Relaxed structures: Ta6C2N

One point defect at a time was put into Ta6C2N: C vacancy (site 1 of 2); C vacancy (site 2 of 2). The perfect cell has 27 atoms. Its lattice was held, and the atoms relaxed.

A neutral C vacancy (site 1 of 2) in Ta6C2N (P312), 27-atom cell, relaxed in r2SCAN (our DFT code):
{"group": "R32", "cell": {"a": 9.284, "c": 14.759}, "sites": [["C", "6c", 0, 0, 0.1654], ["C", "9d", 0, 0.3347, 0], ["N", "9e", 0, 0.6659, 0.5], ["Ta", "18f", 0.1084, 0.8857, 0.0821], ["Ta", "18f", 0.1103, 0.8881, 0.7502], ["Ta", "18f", 0.1108, 0.5552, 0.084]]}

A neutral C vacancy (site 1 of 2) in Ta6C2N (P312), 27-atom cell, relaxed in PBEsol (VASP):
{"group": "R32", "cell": {"a": 9.24, "c": 14.717}, "sites": [["C", "6c", 0, 0, 0.1656], ["C", "9d", 0, 0.3345, 0], ["N", "9e", 0, 0.6665, 0.5], ["Ta", "18f", 0.1087, 0.8859, 0.0824], ["Ta", "18f", 0.11, 0.8877, 0.7502], ["Ta", "18f", 0.1109, 0.2222, 0.4172]]}

A neutral C vacancy (site 2 of 2) in Ta6C2N (P312), 27-atom cell, relaxed in r2SCAN (our DFT code):
{"group": "R32", "cell": {"a": 9.284, "c": 14.759}, "sites": [["C", "6c", 0, 0, 0.3334], ["C", "9e", 0, 0.6652, 0.5], ["N", "9e", 0, 0.3356, 0.5], ["Ta", "18f", 0.1055, 0.553, 0.7477], ["Ta", "18f", 0.1084, 0.5533, 0.0826], ["Ta", "18f", 0.109, 0.5541, 0.4151]]}

A neutral C vacancy (site 2 of 2) in Ta6C2N (P312), 27-atom cell, relaxed in PBEsol (VASP):
{"group": "R32", "cell": {"a": 9.24, "c": 14.717}, "sites": [["C", "6c", 0, 0, 0.3336], ["C", "9e", 0, 0.6655, 0.5], ["N", "9e", 0, 0.3354, 0.5], ["Ta", "18f", 0.1062, 0.5533, 0.7479], ["Ta", "18f", 0.1085, 0.5532, 0.0828], ["Ta", "18f", 0.1092, 0.5542, 0.4154]]}
